Trigonal Ag2Cu3Al3 from first principles

Ag2Cu3Al3 was modelled from Ag2Zn3Al3 (R32) by replacing Zn by Cu.

The geometry is from r2SCAN (our DFT code, 500 eV cutoff) under symmetry constraints. Values from the hybrid HSE06 (our DFT code), PBEsol (our DFT code) and the machine-learned potential PET-OMAD-S follow a separate relaxation.

Computing times, on virtual CPUs of a shared AMD EPYC server
Method | k-points | One run
r2SCAN (our DFT code) | 7×7×7 | 56 s on 1 CPU
r2SCAN (GPAW) | 7×7×7 | not given
PBEsol (our DFT code) | 7×7×7 | 39 s on 1 CPU
OFR2 (VASP) | 7×7×7 | not given
r2SCAN+SOC (our DFT code) | 7×7×7 | 97 s on 1 CPU
HSE06 (our DFT code) | 6×6×6 | 64 s on 4 CPUs
PET-OMAD-S | n/a | under 1 s on 1 CPU
One run is the wall time to compute the 8-atom cell from scratch, at fixed geometry with those k-points, plus any analysis of its bands, orbitals and charges, which differs between methods.

A machine-learned potential finds that this structure, once disturbed, distorts and gains at least 52 meV per atom. HSE06 tends to make a metal's bands too wide and its moments too large, so a GGA is often nearer to measurement. The density of states is a broadened average over interpolated bands, and can be 20% or more from the value at the Fermi level itself.

Trigonal, R32 (No. 155, hexagonal axes), with a = 6.697 Å, c = 8.866 Å
Al 9e (0, 0.7455, 1/2)
Cu 9d (0, 0.2248, 0)
Ag 6c (0, 0, 0.260)

Property | Method and value
Formation energy (eV/atom) | r2SCAN gives −0.035, HSE06 gives −0.060, PBEsol gives −0.074, PET-OMAD-S gives −0.088
Volume per atom (Å³) | r2SCAN gives 14.35, HSE06 gives 14.74, PBEsol gives 14.20, PET-OMAD-S gives 14.17
Density of states at E_F (states/eV per atom) | r2SCAN gives 0.30, HSE06 gives 0.24, PBEsol gives 0.32
Highest phonon at Γ (cm⁻¹) | HSE06 gives 331, PBEsol gives 353, PET-OMAD-S gives 357

It has no band gap in r2SCAN. It has none in HSE06 either.

At 0 K, PBEsol finds it unstable against strain, though HSE06 finds no imaginary vibration at the zone centre.